Relaxed structures: Ga2PAs

Shear strain was applied to Ga2PAs between [110] and [001]. The strain is the decrease of the right angle between them, in hundredths of a radian. Indices refer to the conventional cell of the ordered crystal (P-4m2). On the cubic axes of the simpler crystal in which P and As aren't told apart, [001] is of the type <100> and [110] is of the type <100>. Only the atoms relaxed in the strained cells.

Ga2PAs (P-4m2), +0.75% shear strain between [110] and [001], relaxed in PBE (VASP):
{"group": "C2", "cell": {"a": 5.626, "b": 5.626, "c": 11.243, "beta": 90.43}, "sites": [["As", "4c", 0.2498, 0.2506, 0.1297], ["Ga", "2a", 0, 0.9995, 0], ["Ga", "2b", 0, 0.9996, 0.5], ["Ga", "4c", 0.0003, 0.4995, 0.7404], ["P", "4c", 0.2498, 0.7503, 0.3797]]}

Ga2PAs (P-4m2), +0.75% shear strain between [110] and [001], relaxed in LDA (GPAW):
{"group": "C2", "cell": {"a": 5.534, "b": 5.534, "c": 11.057, "beta": 90.43}, "sites": [["As", "4c", 0.2498, 0.2507, 0.1291], ["Ga", "2a", 0, 0.9994, 0], ["Ga", "2b", 0, 0.9995, 0.5], ["Ga", "4c", 0.0003, 0.4995, 0.7417], ["P", "4c", 0.2498, 0.7504, 0.3791]]}

Ga2PAs (P-4m2), +1.5% shear strain between [110] and [001], relaxed in PBE (VASP):
{"group": "C2", "cell": {"a": 5.626, "b": 5.626, "c": 11.243, "beta": 90.86}, "sites": [["As", "4c", 0.2497, 0.2513, 0.1297], ["Ga", "2a", 0, 0.9989, 0], ["Ga", "2b", 0, 0.9991, 0.5], ["Ga", "4c", 0.0006, 0.499, 0.7404], ["P", "4c", 0.2497, 0.7507, 0.3797]]}

Ga2PAs (P-4m2), +1.5% shear strain between [110] and [001], relaxed in LDA (GPAW):
{"group": "C2", "cell": {"a": 5.535, "b": 5.534, "c": 11.057, "beta": 90.86}, "sites": [["As", "4c", 0.2496, 0.2514, 0.1291], ["Ga", "2a", 0, 0.9988, 0], ["Ga", "2b", 0, 0.999, 0.5], ["Ga", "4c", 0.0006, 0.4989, 0.7417], ["P", "4c", 0.2497, 0.7508, 0.3791]]}

Ga2PAs (P-4m2), +2.25% shear strain between [110] and [001], relaxed in PBE (VASP):
{"group": "C2", "cell": {"a": 5.626, "b": 5.626, "c": 11.244, "beta": 91.29}, "sites": [["As", "4c", 0.2495, 0.2519, 0.1297], ["Ga", "2a", 0, 0.9984, 0], ["Ga", "2b", 0, 0.9987, 0.5], ["Ga", "4c", 0.0009, 0.4986, 0.7404], ["P", "4c", 0.2495, 0.751, 0.3797]]}

Ga2PAs (P-4m2), +2.25% shear strain between [110] and [001], relaxed in LDA (GPAW):
{"group": "C2", "cell": {"a": 5.535, "b": 5.534, "c": 11.058, "beta": 91.29}, "sites": [["As", "4c", 0.2495, 0.252, 0.1291], ["Ga", "2a", 0, 0.9982, 0], ["Ga", "2b", 0, 0.9985, 0.5], ["Ga", "4c", 0.0009, 0.4984, 0.7417], ["P", "4c", 0.2495, 0.7512, 0.3791]]}
